Relaxed structures: InGaSe2

In InGaSe2, one Ga atom in 8 was replaced by Cd, Sn or Hg. All runs used one cell of 32 atoms, in which the atoms and the lattice relaxed.

Cd substituting for Ga in InGaSe2 (I4/mcm), 1 in 8, relaxed in r2SCAN:
{"group": "I-4m2", "cell": {"a": 11.509, "c": 12.41}, "sites": [["Cd", "2c", 0, 0.5, 0.25], ["Ga", "2a", 0, 0, 0], ["Ga", "2b", 0, 0, 0.5], ["Ga", "2d", 0, 0.5, 0.75], ["Ga", "4e", 0, 0, 0.2489], ["Ga", "4f", 0, 0.5, 0.5019], ["In", "16j", 0.2456, 0.2512, 0.3742], ["Se", "8i", 0, 0.1606, 0.6264], ["Se", "8i", 0, 0.162, 0.1241], ["Se", "8i", 0, 0.3283, 0.3897], ["Se", "8i", 0, 0.3372, 0.8734]]}

Cd substituting for Ga in InGaSe2 (I4/mcm), 1 in 8, relaxed in PBEsol:
{"group": "I-4m2", "cell": {"a": 11.333, "c": 12.287}, "sites": [["Cd", "2c", 0, 0.5, 0.25], ["Ga", "2a", 0, 0, 0], ["Ga", "2b", 0, 0, 0.5], ["Ga", "2d", 0, 0.5, 0.75], ["Ga", "4e", 0, 0, 0.249], ["Ga", "4f", 0, 0.5, 0.501], ["In", "16j", 0.2468, 0.2509, 0.3742], ["Se", "8i", 0, 0.1647, 0.6262], ["Se", "8i", 0, 0.1659, 0.1241], ["Se", "8i", 0, 0.3246, 0.3887], ["Se", "8i", 0, 0.3334, 0.8738]]}

Sn substituting for Ga in InGaSe2 (I4/mcm), 1 in 8, relaxed in r2SCAN:
32
Lattice="0.0001 8.3416 -6.1731 0.0001 8.3416 6.1731 8.3416 0.0001 6.1731" pbc="T T T"
Se 1.305 11.199 -2.625
Se 2.797 6.986 -2.505
Ga 4.157 8.346 -1.002
In 4.182 4.228 0.465
Se 1.306 5.495 0.463
Se 5.487 7.017 0.488
In 8.276 8.322 0.465
In 0.039 8.371 0.465
Se 2.828 9.676 0.488
In 4.133 12.465 0.465
Se 1.305 13.835 0.469
Ga 4.157 8.346 2.008
Se 2.828 7.017 3.528
Se 5.487 9.676 3.528
Se 7.01 13.835 3.548
In 4.133 4.227 3.553
Se 7.009 5.495 3.555
In 0.038 8.322 3.553
In 8.276 8.371 3.553
Se 1.306 11.198 3.555
In 4.182 12.466 3.553
Se 5.518 1.365 3.668
Ga 4.157 8.346 5.018
Ga 8.328 4.176 5.095
Ga 8.328 12.517 5.095
Se 5.518 6.986 6.522
Se 2.797 9.707 6.522
Se 7.009 2.857 6.636
Se 7.01 11.199 6.642
Ga 8.328 4.176 8.18
Sn 4.157 8.346 8.181
Ga 8.328 12.517 8.183

Sn substituting for Ga in InGaSe2 (I4/mcm), 1 in 8, relaxed in PBEsol:
32
Lattice="-0.0005 8.1959 -6.1129 -0.0005 8.1959 6.1129 8.1959 -0.0005 6.1129" pbc="T T T"
Se 1.315 10.969 -2.6
Se 2.707 6.823 -2.466
Ga 4.084 8.2 -0.989
In 4.103 4.14 0.463
Se 1.317 5.433 0.456
Se 5.426 6.858 0.486
In 0.023 8.219 0.463
In 8.145 8.182 0.463
Se 2.742 9.543 0.486
In 4.065 12.261 0.463
Se 1.315 13.628 0.463
Ga 4.084 8.2 1.988
In 4.066 4.14 3.521
Se 6.852 5.433 3.52
Se 2.742 6.858 3.49
In 0.024 8.182 3.521
In 8.145 8.218 3.521
Se 5.426 9.543 3.49
Se 1.317 10.968 3.52
In 4.102 12.261 3.521
Se 6.853 13.627 3.513
Se 5.462 1.382 3.647
Ga 8.182 4.102 5.044
Ga 4.084 8.2 4.965
Ga 8.182 12.298 5.045
Se 5.462 6.823 6.442
Se 2.707 9.578 6.442
Se 6.852 2.771 6.569
Se 6.853 10.969 6.576
Ga 8.182 4.102 8.099
Sn 4.084 8.2 8.101
Ga 8.182 12.298 8.102

Hg substituting for Ga in InGaSe2 (I4/mcm), 1 in 8, relaxed in r2SCAN:
{"group": "I-4m2", "cell": {"a": 11.509, "c": 12.425}, "sites": [["Ga", "2a", 0, 0, 0], ["Ga", "2b", 0, 0, 0.5], ["Ga", "2d", 0, 0.5, 0.75], ["Ga", "4e", 0, 0, 0.2488], ["Ga", "4f", 0, 0.5, 0.5029], ["Hg", "2c", 0, 0.5, 0.25], ["In", "16j", 0.2455, 0.2515, 0.3737], ["Se", "8i", 0, 0.1605, 0.6263], ["Se", "8i", 0, 0.1619, 0.124], ["Se", "8i", 0, 0.3274, 0.392], ["Se", "8i", 0, 0.3369, 0.873]]}

Hg substituting for Ga in InGaSe2 (I4/mcm), 1 in 8, relaxed in PBEsol:
{"group": "I-4m2", "cell": {"a": 11.334, "c": 12.295}, "sites": [["Ga", "2a", 0, 0, 0], ["Ga", "2b", 0, 0, 0.5], ["Ga", "2d", 0, 0.5, 0.75], ["Ga", "4e", 0, 0, 0.249], ["Ga", "4f", 0, 0.5, 0.5017], ["Hg", "2c", 0, 0.5, 0.25], ["In", "16j", 0.2467, 0.2512, 0.3739], ["Se", "8i", 0, 0.1647, 0.626], ["Se", "8i", 0, 0.1659, 0.1241], ["Se", "8i", 0, 0.3235, 0.3909], ["Se", "8i", 0, 0.3332, 0.8735]]}
